YZn2Ge (Amm2)

This crystal was modelled from YZn2Ga (Amm2) by replacing Ga by Ge.

Method
We optimised the atoms and lattice with plane-wave r2SCAN, keeping the symmetry. For comparison we relaxed it with PBEsol and the machine-learned potential PET-OMat-S.

Computing times, on virtual CPUs of a shared AMD EPYC server
Method | k-points | One run
r2SCAN | 6×10×10 | 2.6 min on 1 CPU
PBEsol | 6×10×10 | 96 s on 1 CPU
r2SCAN+SOC | 6×10×10 | 2 min on 4 CPUs
HSE06 | 5×8×8 | 1.9 min on 8 CPUs
PET-OMat-S | n/a | under 1 s on 1 CPU
One run is the wall time to compute the 8-atom cell from scratch, at fixed geometry with those k-points, plus any analysis of its bands, orbitals and charges, which differs between methods.

A machine-learned potential finds that this structure, once disturbed, distorts and gains at least 12 meV per atom. The density of states is a broadened average over interpolated bands, and can be 20% or more from the value at the Fermi level itself.

Structure
The crystal is orthorhombic (Amm2). Its primitive cell in extended XYZ format, in Å:
8
Lattice="6.5372 0 0 0 2.1606 5.2777 0 -2.1606 5.2777" pbc="T T T"
Zn 0 0 2.955
Zn 3.269 0 9.345
Zn 1.246 0 7.636
Zn 5.291 0 7.636
Ge 1.998 0 5.219
Ge 4.539 0 5.219
Y 0 0 10.52
Y 3.269 0 1.929

Properties
Method | Formation energy (eV/atom) | Volume per atom (Å³) | Density of states at E_F (states/eV per atom) | Highest phonon at Γ (cm⁻¹)
r2SCAN | −0.446 | 18.64 | 0.33 | n/a
PBEsol | −0.446 | 18.09 | 0.35 | 224
PET-OMat-S | −0.424 | 18.99 | n/a | 216

It has no band gap in r2SCAN. It has none in HSE06 either.

Stability
At 0 K, PBEsol finds it unstable against strain.